Tetragonal Y4CdPdAg2 from first principles

Y4CdPdAg2 was built from Sc2PdAg (Fm-3m) by replacing Sc by Y, then making a 1 + 1 superlattice of Pd and Cd (001) planes.

VASP relaxed the cell in r2SCAN, with PBE PAW potentials (Y_sv, Pd, Ag, Cd), a 450 eV cutoff, Gaussian smearing of 0.1 eV. That geometry also served for the hybrid HSE06 (VASP) and LDA+SOC (GPAW). A copy was also relaxed with PBEsol (VASP).

Computing times, on virtual CPUs of a shared Intel Xeon server
Method | k-points | One run
r2SCAN (VASP) | 7×7×5 | not given
r2SCAN (GPAW) | 7×7×5 | 3.2 min on 8 CPUs
PBEsol (VASP) | 7×7×5 | not given
LDA+SOC (GPAW) | 7×7×5 | 2.8 min on 2 CPUs
TM (VASP) | 7×7×5 | not given
SCAN (VASP) | 7×7×5 | not given
HSE06 (VASP) | 6×6×6 | not given
PBEsol+DMFT (w2dynamics) | 8×8×6 | not given
One run is the wall time to compute the 8-atom cell from scratch, at fixed geometry with those k-points, plus any analysis of its bands, orbitals and charges, which differs between methods. HSE06 (VASP) takes its exact exchange from every second k-point along each axis. DMFT's k-points and times are for primitive cells, which can have fewer atoms, and one run covers its bands and all the iterations of its loop.

HSE06 tends to make a metal's bands too wide and its moments too large, so a GGA is often nearer to measurement. The density of states is a broadened average over interpolated bands, and can be 20% or more from the value at the Fermi level itself.

The crystal is tetragonal (P4/mmm). Its primitive cell in fractional coordinates:
a, b, c = 5.106, 5.106, 7.284 Å; α, β, γ = 90°, 90°, 90°
Y 0.5 0 0.2609
Y 0 0.5 0.7391
Y 0 0.5 0.2609
Y 0.5 0 0.7391
Cd 0 0 0
Pd 0.5 0.5 0.5
Ag 0.5 0.5 0
Ag 0 0 0.5

Method | Formation energy (eV/atom) | Volume per atom (Å³) | Density of states within 0.4 eV of E_F (states/eV per atom)
r2SCAN | −0.494 | 23.74 | 0.65
HSE06 | n/a | n/a | 0.52
PBEsol | −0.470 | 22.89 | 0.74
LDA+SOC | n/a | n/a | 0.76

It has no band gap in r2SCAN. It has none in HSE06 either. Dynamical mean-field theory (PBEsol+DMFT in w2dynamics; U = 5.1 eV and J = 0.7 eV on Pd d) describes the paramagnet at 600 K. Such results depend on U and J. The paramagnet is a Fermi liquid. It has a mass enhancement of 1.0 and no large unscreened d moment.

At 0 K, the machine-learned potential PET-OMAD-S finds no imaginary vibration in a supercell of 64 atoms.